Relaxed structures: CaAl2

In CaAl2, every Al atom was replaced by Ga or Pt. Each began in the structure of CaAl2, and the atoms and the lattice relaxed within its symmetry.

CaAl2 (Fd-3m), relaxed in WC (Quantum ESPRESSO):
{"group": "Fd-3m", "origin": 2, "cell": {"a": 7.943}, "sites": [["Al", "16d", 0, 0, 0.5], ["Ca", "8a", 0.125, 0.125, 0.125]]}

CaAl2 (Fd-3m), relaxed in TPSS (VASP):
{"group": "Fd-3m", "origin": 2, "cell": {"a": 7.978}, "sites": [["Al", "16d", 0, 0, 0.5], ["Ca", "8a", 0.125, 0.125, 0.125]]}

CaAl2 (Fd-3m), relaxed in AM05 (SIESTA):
{"group": "Fd-3m", "origin": 2, "cell": {"a": 7.929}, "sites": [["Al", "16d", 0, 0, 0.5], ["Ca", "8a", 0.125, 0.125, 0.125]]}

CaGa2 (Fd-3m), relaxed in r2SCAN (VASP):
{"group": "Fd-3m", "origin": 2, "cell": {"a": 7.878}, "sites": [["Ca", "8a", 0.125, 0.125, 0.125], ["Ga", "16d", 0, 0, 0.5]]}

CaGa2 (Fd-3m), relaxed in PBEsol (VASP):
{"group": "Fd-3m", "origin": 2, "cell": {"a": 7.824}, "sites": [["Ca", "8a", 0.125, 0.125, 0.125], ["Ga", "16d", 0, 0, 0.5]]}

CaGa2 (Fd-3m), relaxed in TPSS (VASP):
{"group": "Fd-3m", "origin": 2, "cell": {"a": 7.89}, "sites": [["Ca", "8a", 0.125, 0.125, 0.125], ["Ga", "16d", 0, 0, 0.5]]}

CaGa2 (Fd-3m), relaxed in AM05 (SIESTA):
{"group": "Fd-3m", "origin": 2, "cell": {"a": 7.84}, "sites": [["Ca", "8a", 0.125, 0.125, 0.125], ["Ga", "16d", 0, 0, 0.5]]}

CaPt2 (Fd-3m), relaxed in r2SCAN (VASP):
{"group": "Fd-3m", "origin": 2, "cell": {"a": 7.66}, "sites": [["Ca", "8a", 0.125, 0.125, 0.125], ["Pt", "16d", 0, 0, 0.5]]}

CaPt2 (Fd-3m), relaxed in WC (Quantum ESPRESSO):
{"group": "Fd-3m", "origin": 2, "cell": {"a": 7.618}, "sites": [["Ca", "8a", 0.125, 0.125, 0.125], ["Pt", "16d", 0, 0, 0.5]]}

CaPt2 (Fd-3m), relaxed in TPSS (VASP):
{"group": "Fd-3m", "origin": 2, "cell": {"a": 7.672}, "sites": [["Ca", "8a", 0.125, 0.125, 0.125], ["Pt", "16d", 0, 0, 0.5]]}

CaPt2 (Fd-3m), relaxed in AM05 (SIESTA):
{"group": "Fd-3m", "origin": 2, "cell": {"a": 7.602}, "sites": [["Ca", "8a", 0.125, 0.125, 0.125], ["Pt", "16d", 0, 0, 0.5]]}

CaPt2 (Fd-3m), held on the lattice of CaAl2, relaxed in r2SCAN (VASP):
{"group": "Fd-3m", "origin": 2, "cell": {"a": 7.986}, "sites": [["Ca", "8a", 0.125, 0.125, 0.125], ["Pt", "16d", 0, 0, 0.5]]}

CaPt2 (Fd-3m), held on the lattice of CaAl2, relaxed in PBEsol (VASP):
{"group": "Fd-3m", "origin": 2, "cell": {"a": 7.949}, "sites": [["Ca", "8a", 0.125, 0.125, 0.125], ["Pt", "16d", 0, 0, 0.5]]}

CaPt2 (Fd-3m), held on the lattice of CaAl2, relaxed in TPSS (VASP):
{"group": "Fd-3m", "origin": 2, "cell": {"a": 7.978}, "sites": [["Ca", "8a", 0.125, 0.125, 0.125], ["Pt", "16d", 0, 0, 0.5]]}

CaPt2 (Fd-3m), held on the lattice of CaAl2, relaxed in AM05 (SIESTA):
{"group": "Fd-3m", "origin": 2, "cell": {"a": 7.929}, "sites": [["Ca", "8a", 0.125, 0.125, 0.125], ["Pt", "16d", 0, 0, 0.5]]}
